Relaxed structures: TaMoTe4

One point defect at a time was put into TaMoTe4: Te-on-Mo antisite; Ta-on-Mo antisite. The perfect cell has 24 atoms. Its lattice was held, and the atoms relaxed.

A neutral Te-on-Mo antisite in TaMoTe4 (P-6m2), 24-atom cell, relaxed in rev-vdW-DF2 (VASP):
{"group": "P-6m2", "cell": {"a": 7.212, "c": 13.892}, "sites": [["Mo", "3j", 0.5049, 0.0098, 0], ["Ta", "1d", "1/3", "2/3", 0.5], ["Ta", "3k", 0.336, 0.168, 0.5], ["Te", "1a", 0, 0, 0], ["Te", "2g", 0, 0, 0.3676], ["Te", "2h", "1/3", "2/3", 0.1247], ["Te", "6n", 0.0012, 0.5006, 0.3658], ["Te", "6n", 0.3614, 0.1807, 0.1382]]}

A neutral Ta-on-Mo antisite in TaMoTe4 (P-6m2), 24-atom cell, relaxed in rev-vdW-DF2 (VASP):
{"group": "P-6m2", "cell": {"a": 7.212, "c": 13.892}, "sites": [["Mo", "3j", 0.5011, 0.0023, 0], ["Ta", "1a", 0, 0, 0], ["Ta", "1d", "1/3", "2/3", 0.5], ["Ta", "3k", 0.3321, 0.166, 0.5], ["Te", "2g", 0, 0, 0.3655], ["Te", "2h", "1/3", "2/3", 0.1273], ["Te", "6n", 0.3373, 0.1686, 0.1304], ["Te", "6n", 0.5001, 0.0001, 0.3661]]}
